Crystal record: BaZrO2I2 (P4mm)

BaZrO2I2 was derived from SrZrO2I2 (P4mm; itself made from LaOI by substitution) by replacing Sr by Ba.

VASP relaxed the cell in PBE+D3(BJ), with PBE PAW potentials (O, Zr_sv, I, Ba_sv), a 520 eV cutoff, Gaussian smearing of 0.02 eV. That geometry also served for the hybrid HSE06@PBE (GPAW). A copy was also relaxed with the machine-learned potential SevenNet-0+D3(BJ).

Computing times, on virtual CPUs of a shared server
Method | k-points | One run
PBE+D3(BJ) (VASP) | 7×7×3 | not given
r2SCAN (Quantum ESPRESSO) | 7×7×3 | 7.4 min on 2 CPUs
HSE06@PBE (GPAW) | 4×4×2 | not given
SevenNet-0+D3(BJ) | n/a | under 1 s on 1 CPU
One run is the wall time to compute the 6-atom cell from scratch, at fixed geometry with those k-points, plus any analysis of its bands, orbitals and charges, which differs between methods.

A machine-learned potential finds that this structure, once disturbed, distorts and gains at least 68 meV per atom. Spin-orbit coupling is left out of the properties listed below, though the crystal holds I. The formation energy's elemental references include the I2 molecule.

The crystal is tetragonal (P4mm). Its primitive cell in JSON:
{"lattice_angstrom": [[3.8881, 0.0, 0.0], [0.0, 3.8881, 0.0], [0.0, 0.0, 9.7489]], "species": ["O", "O", "Ba", "Zr", "I", "I"], "fractional": [[0.0, 0.5, 0.036], [0.5, 0.0, 0.036], [0.0, 0.0, 0.8491], [0.5, 0.5, 0.1178], [0.5, 0.5, 0.6403], [0.0, 0.0, 0.3207]]}

At 0 K, PBE+D3(BJ) finds it unstable, with imaginary vibration at the zone centre (down to 48i cm⁻¹).

Property | Method and value
Band gap (eV) | PBE+D3(BJ) gives 1.03, HSE06@PBE gives 2.12
Formation energy (eV/atom) | PBE+D3(BJ) gives −2.470, SevenNet-0+D3(BJ) gives −2.503
Volume per atom (Å³) | PBE+D3(BJ) gives 24.56, SevenNet-0+D3(BJ) gives 24.00
Bulk modulus (GPa) | SevenNet-0+D3(BJ) gives 35

In PBE+D3(BJ) the gap is indirect; the valence edge is mainly I p; the conduction edge is mainly Zr d.